Relaxed structures: K2LuAgI6

In K2LuAgI6, every K atom was replaced by Na, Rb or Cs. Each began in the structure of K2LuAgI6, and the atoms and the lattice relaxed within its symmetry.

Cs2LuAgI6 (Fm-3m), unstable to distortion according to a learned potential, relaxed in PBEsol (VASP):
{"group": "Fm-3m", "cell": {"a": 11.779}, "sites": [["Ag", "4a", 0, 0, 0], ["Cs", "8c", 0.25, 0.25, 0.25], ["I", "24e", 0, 0, 0.251], ["Lu", "4b", 0, 0, 0.5]]}

Rb2LuAgI6 (Fm-3m), held on the lattice of K2LuAgI6, relaxed in PBEsol (VASP):
{"group": "Fm-3m", "cell": {"a": 11.72}, "sites": [["Ag", "4a", 0, 0, 0], ["I", "24e", 0, 0, 0.2506], ["Lu", "4b", 0, 0, 0.5], ["Rb", "8c", 0.25, 0.25, 0.25]]}
